Relaxed structures: Mo4STe7

In Mo4STe7, every Mo atom was replaced by W or Re. Each began in the structure of Mo4STe7, and the atoms and the lattice relaxed within its symmetry.

W4STe7 (Cm), relaxed in rev-vdW-DF2 (VASP):
{"group": "Cm", "cell": {"a": 28.712, "b": 3.487, "c": 6.033, "beta": 102.04}, "sites": [["S", "2a", 0.3199, 0, 0.9893], ["Te", "2a", 0.0597, 0.5, 0.8922], ["Te", "2a", 0.0603, 0, 0.3927], ["Te", "2a", 0.191, 0, 0.5239], ["Te", "2a", 0.1916, 0.5, 0.0214], ["Te", "2a", 0.3071, 0.5, 0.4742], ["Te", "2a", 0.4357, 0.5, 0.6016], ["Te", "2a", 0.44, 0, 0.1096], ["W", "2a", 0.1254, 0, 0.7924], ["W", "2a", 0.1257, 0.5, 0.2895], ["W", "2a", 0.3717, 0, 0.7196], ["W", "2a", 0.3719, 0.5, 0.1936]]}
